Relaxed structures: FeSi

Films of FeSi with (001) faces were cut to different thicknesses. Each has the bulk's composition, and bare surfaces. The in-plane lattice was held at the bulk's, and all atoms relaxed.

The (001) surface of FeSi (P213), 4.4 Å film, relaxed in PBEsol (GPAW) (doubtful):
8
Lattice="4.4226 0 0 0 4.4226 0 0 0 16.1953" pbc="T T F"
Si 3.743 2.838 6.637
Fe 2.867 0.631 6.695
Si 0.662 0.663 7.286
Fe 1.573 2.83 7.43
Fe 3.784 3.804 8.765
Si 2.874 1.548 8.909
Fe 0.656 1.581 9.5
Si 1.532 3.796 9.559

The (001) surface of FeSi (P213), 6.6 Å film, relaxed in PBEsol (GPAW) (doubtful):
12
Lattice="4.4226 0 0 0 4.4226 0 0 0 18.3984" pbc="T T F"
Si 3.713 2.815 6.623
Fe 2.861 0.611 6.674
Si 0.662 0.703 7.259
Fe 1.551 2.862 7.49
Si 2.882 1.551 8.799
Fe 3.831 3.824 8.751
Fe 0.592 1.613 9.648
Si 1.541 3.762 9.599
Fe 2.872 0.65 10.909
Si 3.761 2.915 11.14
Fe 1.562 2.822 11.724
Si 0.71 0.604 11.776

The (001) surface of FeSi (P213), 8.8 Å film, relaxed in PBEsol (GPAW) (doubtful):
16
Lattice="4.4226 0 0 0 4.4226 0 0 0 20.6014" pbc="T T F"
Si 3.714 2.795 6.617
Fe 2.869 0.591 6.664
Si 0.669 0.69 7.246
Fe 1.547 2.837 7.494
Fe 3.832 3.808 8.741
Si 2.909 1.534 8.785
Si 1.532 3.737 9.592
Fe 0.618 1.599 9.69
Fe 2.829 0.612 10.911
Si 3.744 2.897 11.01
Si 0.697 0.677 11.816
Fe 1.621 2.826 11.86
Fe 3.759 3.797 13.107
Si 2.881 1.521 13.355
Fe 0.657 1.621 13.938
Si 1.503 3.839 13.984

The (001) surface of FeSi (P213), 11.0 Å film, relaxed in PBEsol (GPAW) (doubtful):
20
Lattice="4.4226 0 0 0 4.4226 0 0 0 22.8045" pbc="T T F"
Si 3.71 2.807 6.613
Fe 2.866 0.599 6.658
Si 0.665 0.705 7.246
Fe 1.541 2.85 7.487
Fe 3.825 3.819 8.742
Si 2.905 1.545 8.775
Si 1.525 3.739 9.586
Fe 0.609 1.613 9.692
Fe 2.824 0.623 10.905
Si 3.721 2.913 11
Si 0.701 0.702 11.804
Fe 1.599 2.834 11.9
Fe 3.813 3.824 13.112
Si 2.898 1.527 13.219
Si 1.518 3.756 14.03
Fe 0.598 1.607 14.063
Fe 2.882 0.639 15.318
Si 3.757 2.916 15.558
Fe 1.557 2.81 16.147
Si 0.713 0.596 16.191
